Relaxed structures: CoPt2Ni3

Films of CoPt2Ni3 with (010) faces were cut to different thicknesses. Each has the bulk's composition, and bare surfaces. Indices refer to the conventional cell of the ordered crystal (Cm). The in-plane lattice was held at the bulk's, and all atoms relaxed.

CoPt2Ni3 (Cm), spin-polarized, relaxed in r2SCAN:
{"group": "Cm", "cell": {"a": 11.18, "b": 2.656, "c": 5.186, "beta": 102.72}, "sites": [["Co", "2a", 0.3294, 0, 0.6646], ["Ni", "2a", 0.0031, 0, 0.004], ["Ni", "2a", 0.166, 0.5, 0.8306], ["Ni", "2a", 0.1681, 0.5, 0.3344], ["Pt", "2a", 0.0054, 0, 0.5134], ["Pt", "2a", 0.328, 0, 0.153]]}

The (010) surface of CoPt2Ni3 (Cm), 3.9 Å film, spin-polarized, relaxed in r2SCAN:
18
Lattice="5.1867 -0.0021 0 -2.4574 10.9063 0 0 0 15.6289" pbc="T T F"
Pt -1.24 8.993 6.448
Pt 1.42 5.543 6.52
Ni 3.91 1.78 6.65
Ni -1.209 5.551 6.607
Ni 1.321 1.821 6.658
Co 1.422 9.027 6.654
Pt 2.605 0.014 7.814
Pt -0.032 3.628 7.814
Co 2.616 3.636 7.814
Ni 0.079 7.311 7.814
Ni 2.699 7.286 7.814
Ni -2.432 10.834 7.814
Ni 1.321 1.821 8.971
Ni 3.91 1.78 8.979
Ni -1.209 5.551 9.022
Co 1.422 9.027 8.975
Pt 1.42 5.543 9.109
Pt -1.24 8.993 9.181

The (010) surface of CoPt2Ni3 (Cm), 3.9 Å film, spin-polarized, relaxed in PBEsol:
18
Lattice="5.144 0.001 0 -2.4306 10.7996 0 0 0 15.6289" pbc="T T F"
Pt 1.4 5.487 6.487
Pt -1.207 8.907 6.466
Ni -1.223 5.469 6.638
Ni 1.325 1.824 6.671
Ni 3.86 1.808 6.683
Co 1.418 8.907 6.669
Pt 0.017 3.612 7.814
Co 2.623 3.637 7.814
Ni 0.096 7.216 7.814
Ni 2.677 7.205 7.814
Ni 2.708 10.748 7.814
Pt 0.152 10.78 7.814
Ni 3.86 1.808 8.946
Ni 1.325 1.824 8.958
Ni -1.223 5.469 8.991
Co 1.418 8.907 8.959
Pt 1.4 5.487 9.141
Pt -1.207 8.907 9.163

The (010) surface of CoPt2Ni3 (Cm), 5.3 Å film, spin-polarized, relaxed in r2SCAN (doubtful: the cells may differ in a second way, such as a distortion that only some of them made, so their differences needn't come from the stated change):
24
Lattice="5.1867 -0.0021 0 -2.4574 10.9063 0 0 0 16.9434" pbc="T T F"
Ni 3.934 1.812 6.379
Ni 1.335 1.85 6.365
Pt 1.399 5.889 6.641
Pt -1.234 8.638 6.684
Ni -1.237 5.857 6.797
Co 1.383 8.631 6.804
Pt 0.003 3.745 7.405
Pt 0.176 10.827 7.373
Co 2.632 3.808 7.63
Ni -2.422 10.761 7.598
Ni 0.094 7.262 8.28
Ni 2.669 7.255 8.305
Ni 3.897 1.802 8.638
Ni 1.323 1.809 8.663
Ni -1.193 5.308 9.345
Co 1.404 9.261 9.313
Pt -1.226 9.198 9.538
Pt 1.405 5.373 9.571
Ni -0.009 0.403 10.146
Co 2.611 3.178 10.139
Pt 2.628 0.436 10.302
Pt -0.005 3.185 10.26
Ni 0.106 7.304 10.578
Ni 2.705 7.266 10.565

The (010) surface of CoPt2Ni3 (Cm), 5.3 Å film, spin-polarized, relaxed in PBEsol (doubtful: the cells may differ in a second way, such as a distortion that only some of them made, so their differences needn't come from the stated change):
24
Lattice="5.144 0.001 0 -2.4306 10.7996 0 0 0 16.9434" pbc="T T F"
Ni 1.331 1.843 6.38
Ni 3.86 1.833 6.376
Pt 1.399 5.84 6.688
Pt -1.216 8.534 6.687
Ni -1.219 5.8 6.847
Co 1.409 8.593 6.904
Pt 0.025 3.714 7.418
Pt 0.157 10.687 7.357
Ni 2.712 10.616 7.606
Co 2.626 3.768 7.667
Ni 0.1 7.196 8.311
Ni 2.666 7.178 8.338
Ni 1.315 1.797 8.632
Ni 3.881 1.779 8.605
Ni 3.928 5.216 9.338
Co 1.411 9.168 9.276
Pt -1.19 9.114 9.525
Pt 1.372 5.287 9.586
Co 2.624 3.193 10.039
Ni -0.004 0.4 10.096
Pt 2.614 0.44 10.255
Pt -0.001 3.135 10.256
Ni 0.116 7.243 10.563
Ni 2.645 7.233 10.567

The (010) surface of CoPt2Ni3 (Cm), 6.6 Å film, spin-polarized, relaxed in r2SCAN:
30
Lattice="5.1867 -0.0021 0 -2.4574 10.9063 0 0 0 18.2578" pbc="T T F"
Pt 1.416 5.54 6.507
Pt -1.237 8.983 6.509
Ni 3.901 1.803 6.609
Ni -1.21 5.576 6.616
Ni 1.317 1.821 6.654
Co 1.421 9.022 6.736
Pt 2.633 0.052 7.705
Pt -0.043 3.604 7.681
Co 2.62 3.601 7.748
Ni 0.018 0.015 7.794
Ni 0.107 7.273 7.824
Ni 2.686 7.25 7.822
Ni 3.898 1.803 9.129
Ni 1.318 1.866 9.129
Ni -1.2 5.44 9.129
Pt 1.426 5.462 9.129
Pt -1.224 9.031 9.129
Co 1.409 9.072 9.129
Ni 0.107 7.273 10.434
Ni 2.686 7.25 10.436
Ni 0.018 0.015 10.464
Co 2.62 3.601 10.509
Pt 2.633 0.052 10.553
Pt -0.043 3.604 10.577
Co 1.421 9.022 11.522
Ni 1.317 1.821 11.604
Ni 3.901 1.803 11.649
Ni -1.21 5.576 11.642
Pt -1.237 8.983 11.749
Pt 1.416 5.54 11.751

The (010) surface of CoPt2Ni3 (Cm), 6.6 Å film, spin-polarized, relaxed in PBEsol:
30
Lattice="5.144 0.001 0 -2.4306 10.7996 0 0 0 18.2578" pbc="T T F"
Pt 1.405 5.471 6.532
Pt -1.219 8.91 6.515
Ni 1.334 1.827 6.711
Ni 3.862 1.812 6.697
Ni -1.232 5.477 6.716
Co 1.418 8.912 6.743
Pt 2.605 0.016 7.719
Pt 0.002 3.578 7.726
Ni 5.138 0.007 7.791
Ni 0.103 7.218 7.82
Ni 2.664 7.206 7.836
Co 2.628 3.573 7.854
Ni 1.312 1.813 9.129
Ni 3.881 1.787 9.129
Pt 1.392 5.444 9.129
Ni 3.925 5.411 9.129
Pt -1.206 8.963 9.129
Co 1.412 8.981 9.129
Co 2.628 3.573 10.404
Ni 0.103 7.218 10.438
Ni 2.664 7.206 10.421
Pt 2.605 0.016 10.539
Ni 5.138 0.007 10.467
Pt 0.002 3.578 10.531
Ni 1.334 1.827 11.547
Ni -1.232 5.477 11.541
Co 1.418 8.912 11.515
Ni 3.862 1.812 11.561
Pt 1.405 5.471 11.726
Pt -1.219 8.91 11.743

The (010) surface of CoPt2Ni3 (Cm), 7.9 Å film, spin-polarized, relaxed in r2SCAN:
36
Lattice="5.1867 -0.0021 0 -2.4574 10.9063 0 0 0 19.5723" pbc="T T F"
Pt 1.415 5.536 6.492
Pt -1.235 8.981 6.485
Ni 1.328 1.829 6.609
Ni 3.866 1.829 6.599
Ni -1.218 5.565 6.636
Co 1.431 9.003 6.748
Pt 2.638 0.03 7.698
Pt -0.028 3.608 7.708
Ni 0.026 0.01 7.781
Co 2.616 3.647 7.788
Ni 2.683 7.247 7.835
Ni 0.099 7.264 7.837
Ni 1.317 1.84 9.088
Ni 3.918 1.799 9.081
Pt -1.227 9.005 9.135
Ni -1.218 5.473 9.181
Pt 1.414 5.527 9.155
Co 1.416 9.041 9.198
Ni 0.011 0.02 10.392
Pt 2.643 0.074 10.418
Pt 0.002 3.552 10.437
Co 2.644 3.588 10.374
Ni 0.089 7.293 10.484
Ni 2.689 7.252 10.491
Ni 1.328 1.811 11.735
Ni 3.912 1.794 11.737
Ni -1.203 5.463 11.791
Co 1.387 9.1 11.784
Pt 1.409 5.483 11.875
Pt -1.257 9.061 11.864
Co 2.66 3.55 12.825
Ni 0.011 0.112 12.936
Ni 0.099 7.282 12.963
Ni 2.637 7.282 12.973
Pt 2.643 0.083 13.08
Pt -0.006 3.528 13.087

The (010) surface of CoPt2Ni3 (Cm), 7.9 Å film, spin-polarized, relaxed in PBEsol:
36
Lattice="5.144 0.001 0 -2.4306 10.7996 0 0 0 19.5723" pbc="T T F"
Pt 1.401 5.525 6.539
Pt -1.212 8.85 6.524
Ni 1.33 1.826 6.683
Ni 3.857 1.815 6.67
Ni -1.229 5.533 6.73
Co 1.424 8.862 6.776
Pt 0.002 3.61 7.696
Pt 0.171 10.789 7.688
Co 2.626 3.611 7.816
Ni 2.708 10.782 7.791
Ni 0.104 7.206 7.914
Ni 2.663 7.196 7.924
Ni 1.322 1.829 9.076
Ni 3.875 1.804 9.057
Ni -1.217 5.428 9.194
Pt 1.403 5.448 9.183
Pt -1.216 8.941 9.167
Co 1.408 8.95 9.184
Ni -0.002 0.028 10.378
Pt 2.619 0.048 10.39
Pt 0 3.541 10.406
Co 2.623 3.55 10.388
Ni 0.107 7.228 10.496
Ni 2.66 7.204 10.515
Ni 3.878 1.796 11.649
Ni 1.319 1.806 11.658
Ni 3.923 5.382 11.781
Co 1.41 9.011 11.756
Pt 1.386 5.389 11.884
Pt -1.214 9.01 11.877
Ni -0.014 0.133 12.842
Co 2.639 3.463 12.796
Ni 0.114 7.226 12.889
Ni 2.642 7.215 12.902
Pt 2.616 0.125 13.033
Pt 0.003 3.45 13.049
